Relaxed structures: LaScNiS3

Films of LaScNiS3 with (010) faces were cut to different thicknesses. Each has the bulk's composition, and bare surfaces. Indices refer to the conventional cell of the ordered crystal (P21/m). The in-plane lattice was held at the bulk's, and all atoms relaxed.

The (010) surface of LaScNiS3 (P21/m), 3.7 Å film, relaxed in r2SCAN:
12
Lattice="8.3096 0.0007 0 -1.9524 7.5461 0 0 0 14.8694" pbc="T T F"
S 7.108 0.598 5.912
S 6.57 4.741 6.094
Ni 5.112 0.186 6.781
La 1.426 1.387 6.961
Sc 6.27 2.532 7.121
S 2.322 5.616 7.079
Sc 0.087 5.015 7.748
S 4.035 1.93 7.791
La 4.931 6.16 7.908
Ni 1.245 7.361 8.089
S -0.213 2.806 8.776
S -0.751 6.949 8.957

The (010) surface of LaScNiS3 (P21/m), 3.7 Å film, relaxed in PBEsol:
12
Lattice="8.2125 0.0004 0 -1.9298 7.4266 0 0 0 14.8694" pbc="T T F"
S 7.01 0.563 5.894
S 6.536 4.746 6.122
Ni 5.027 0.18 6.735
La 1.379 1.325 6.92
Sc 6.181 2.517 7.055
S 2.325 5.516 7.156
S 3.957 1.911 7.713
Sc 0.101 4.91 7.815
La 4.904 6.102 7.95
Ni 1.256 7.247 8.134
S -0.253 2.681 8.747
S -0.727 6.864 8.975

The (010) surface of LaScNiS3 (P21/m), 3.7 Å film, relaxed in r2SCAN+rVV10:
12
Lattice="8.2864 -0.008 0 -1.9548 7.4962 0 0 0 14.8694" pbc="T T F"
S 7.085 0.577 5.901
S 6.556 4.724 6.094
Ni 5.09 0.177 6.775
La 1.421 1.372 6.945
Sc 6.25 2.512 7.105
S 2.314 5.559 7.08
S 4.018 1.929 7.79
Sc 0.082 4.976 7.764
La 4.911 6.116 7.925
Ni 1.241 7.311 8.094
S -0.224 2.764 8.775
S -0.753 6.911 8.969

The (010) surface of LaScNiS3 (P21/m), 5.6 Å film, relaxed in r2SCAN:
18
Lattice="8.3096 0.0007 0 -1.9524 7.5461 0 0 0 16.7389" pbc="T T F"
S 1.672 6.613 6.036
S 7.172 0.774 6.46
La 1.682 1.109 6.497
S 6.03 4.245 6.454
Sc -0.014 4.958 6.748
Ni 5.041 0.495 6.947
S 3.953 1.798 8.369
Sc 6.477 2.411 8.369
S 0.797 3.226 8.369
La 4.813 6.075 8.369
S -0.708 6.671 8.369
Ni 1.454 6.864 8.369
Ni 5.041 0.495 9.791
Sc -0.014 4.958 9.991
La 1.682 1.109 10.242
S 7.172 0.774 10.279
S 6.03 4.245 10.285
S 1.672 6.613 10.703

The (010) surface of LaScNiS3 (P21/m), 5.6 Å film, relaxed in PBEsol:
18
Lattice="8.2125 0.0004 0 -1.9298 7.4266 0 0 0 16.7389" pbc="T T F"
S 1.672 6.498 6.072
S 7.099 0.769 6.466
La 1.664 1.096 6.52
S 5.929 4.174 6.473
Sc -0.023 4.864 6.757
Ni 4.989 0.512 6.933
S 3.902 1.769 8.369
Sc 6.413 2.384 8.369
S 0.8 3.162 8.369
La 4.754 5.977 8.369
S -0.717 6.562 8.369
Ni 1.438 6.746 8.369
Ni 4.989 0.512 9.805
Sc -0.023 4.864 9.982
La 1.664 1.096 10.219
S 7.099 0.769 10.273
S 5.929 4.174 10.266
S 1.672 6.498 10.667

The (010) surface of LaScNiS3 (P21/m), 5.6 Å film, relaxed in r2SCAN+rVV10:
18
Lattice="8.2864 -0.008 0 -1.9548 7.4962 0 0 0 16.7389" pbc="T T F"
S 1.675 6.555 6.046
S 7.157 0.762 6.458
La 1.686 1.109 6.496
S 5.992 4.205 6.451
Sc -0.027 4.919 6.743
Ni 5.029 0.498 6.951
S 3.937 1.797 8.369
Sc 6.463 2.39 8.369
S 0.795 3.205 8.369
La 4.776 6.015 8.369
S -0.721 6.627 8.369
Ni 1.447 6.804 8.369
Ni 5.029 0.498 9.788
Sc -0.027 4.919 9.995
La 1.686 1.109 10.243
S 7.157 0.762 10.281
S 5.992 4.205 10.288
S 1.675 6.555 10.693

The (010) surface of LaScNiS3 (P21/m), 7.5 Å film, relaxed in r2SCAN:
24
Lattice="8.3096 0.0007 0 -1.9524 7.5461 0 0 0 18.6083" pbc="T T F"
S 1.63 6.572 6.009
S 7.047 0.795 6.329
S 6.068 4.341 6.356
La 1.654 1.118 6.689
Ni 4.888 0.577 6.874
Sc 0.001 5.076 6.993
La 4.527 6.089 7.969
Sc 6.324 2.46 8.08
S 3.875 1.789 8.403
S 0.578 3.208 8.434
Ni 1.501 6.846 8.5
S -0.728 6.764 8.639
S 7.085 0.783 9.97
Ni 4.856 0.701 10.109
S 5.779 4.338 10.174
S 2.482 5.758 10.205
Sc 0.033 5.087 10.528
La 1.83 1.458 10.64
Sc 6.356 2.47 11.615
Ni 1.469 6.97 11.734
La 4.703 6.429 11.92
S 0.289 3.206 12.252
S -0.689 6.752 12.279
S 4.727 0.974 12.599

The (010) surface of LaScNiS3 (P21/m), 7.5 Å film, relaxed in PBEsol:
24
Lattice="8.2125 0.0004 0 -1.9298 7.4266 0 0 0 18.6083" pbc="T T F"
S 1.623 6.478 6.073
S 6.975 0.803 6.367
S 5.969 4.263 6.38
La 1.619 1.112 6.715
Ni 4.836 0.614 6.882
Sc -0.019 4.985 6.997
La 4.483 5.997 7.997
Sc 6.251 2.438 8.136
S 3.813 1.763 8.434
S 0.586 3.164 8.46
Ni 1.463 6.755 8.495
S -0.752 6.654 8.645
S 7.035 0.773 9.964
Ni 4.82 0.672 10.113
S 5.697 4.263 10.148
S 2.47 5.664 10.175
Sc 0.031 4.989 10.473
La 1.799 1.43 10.612
Sc 6.301 2.441 11.611
Ni 1.447 6.813 11.726
La 4.664 6.315 11.894
S 0.314 3.164 12.228
S -0.692 6.624 12.242
S 4.66 0.949 12.535

The (010) surface of LaScNiS3 (P21/m), 7.5 Å film, relaxed in r2SCAN+rVV10:
24
Lattice="8.2864 -0.008 0 -1.9548 7.4962 0 0 0 18.6083" pbc="T T F"
S 1.641 6.516 6.024
S 7.034 0.785 6.334
S 6.042 4.3 6.351
La 1.654 1.12 6.688
Ni 4.876 0.588 6.879
Sc -0.008 5.04 6.992
La 4.498 6.031 7.968
Sc 6.309 2.441 8.094
S 3.86 1.786 8.411
S 0.578 3.188 8.446
Ni 1.49 6.8 8.499
S -0.737 6.725 8.638
S 7.069 0.763 9.97
Ni 4.842 0.688 10.109
S 5.753 4.3 10.163
S 2.471 5.702 10.197
Sc 0.023 5.047 10.514
La 1.833 1.457 10.641
Sc 6.339 2.448 11.616
Ni 1.455 6.9 11.729
La 4.678 6.369 11.921
S 0.29 3.189 12.258
S -0.703 6.703 12.274
S 4.69 0.972 12.584

The (010) surface of LaScNiS3 (P21/m), 9.3 Å film, relaxed in r2SCAN:
30
Lattice="8.3096 0.0007 0 -1.9524 7.5461 0 0 0 20.4778" pbc="T T F"
S 1.475 6.662 5.553
S 7.048 0.699 6.403
S 6.039 4.298 6.428
La 1.679 1.09 6.493
Sc 0.003 5.101 6.745
Ni 4.841 0.33 6.772
Sc 6.394 2.397 8.171
S 0.637 3.26 8.242
La 4.768 6.095 8.242
S 3.958 1.654 8.261
S -0.587 6.738 8.474
Ni 1.589 6.973 8.864
S 7.039 0.804 10.239
Ni 4.818 1.04 10.239
La 1.798 1.53 10.239
S 6.001 4.178 10.239
Sc 0.152 4.986 10.239
S 2.602 5.58 10.239
Ni 1.589 6.973 11.613
S -0.587 6.738 12.003
S 3.958 1.654 12.216
S 0.637 3.26 12.236
La 4.768 6.095 12.236
Sc 6.394 2.397 12.307
Ni 4.841 0.33 13.706
Sc 0.003 5.101 13.733
La 1.679 1.09 13.985
S 6.039 4.298 14.05
S 7.048 0.699 14.075
S 1.475 6.662 14.925

The (010) surface of LaScNiS3 (P21/m), 9.3 Å film, relaxed in PBEsol:
30
Lattice="8.2125 0.0004 0 -1.9298 7.4266 0 0 0 20.4778" pbc="T T F"
S 1.514 6.544 5.684
S 7 0.709 6.432
S 5.94 4.217 6.471
La 1.651 1.079 6.553
Ni 4.837 0.378 6.796
Sc -0.012 4.999 6.787
Sc 6.33 2.37 8.228
S 3.902 1.637 8.303
S 0.638 3.203 8.289
La 4.7 6.004 8.264
S -0.623 6.62 8.501
Ni 1.557 6.84 8.737
S 6.976 0.774 10.239
Ni 4.771 0.943 10.239
La 1.758 1.47 10.239
S 5.892 4.112 10.239
Sc 0.135 4.907 10.239
S 2.542 5.579 10.239
Ni 1.557 6.84 11.741
S -0.623 6.62 11.976
S 3.902 1.637 12.174
S 0.638 3.203 12.189
La 4.7 6.004 12.214
Sc 6.33 2.37 12.25
Ni 4.837 0.378 13.682
Sc -0.012 4.999 13.691
La 1.651 1.079 13.924
S 7 0.709 14.045
S 5.94 4.217 14.007
S 1.514 6.544 14.794

The (010) surface of LaScNiS3 (P21/m), 9.3 Å film, relaxed in r2SCAN+rVV10:
30
Lattice="8.2864 -0.008 0 -1.9548 7.4962 0 0 0 20.4778" pbc="T T F"
S 1.478 6.612 5.567
S 7.035 0.685 6.404
S 6.008 4.255 6.426
La 1.675 1.094 6.495
Sc -0.008 5.066 6.746
Ni 4.833 0.331 6.787
Sc 6.381 2.372 8.18
S 0.633 3.24 8.248
La 4.736 6.036 8.245
S 3.945 1.654 8.27
S -0.601 6.697 8.477
Ni 1.579 6.92 8.862
S 7.026 0.781 10.239
Ni 4.808 1.022 10.239
La 1.792 1.522 10.239
S 5.971 4.138 10.239
Sc 0.136 4.952 10.239
S 2.586 5.526 10.239
Ni 1.579 6.92 11.616
S -0.601 6.697 12
S 3.945 1.654 12.208
S 0.633 3.24 12.23
La 4.736 6.036 12.233
Sc 6.381 2.372 12.298
Ni 4.833 0.331 13.691
Sc -0.008 5.066 13.731
La 1.675 1.094 13.983
S 7.035 0.685 14.073
S 6.008 4.255 14.052
S 1.478 6.612 14.911
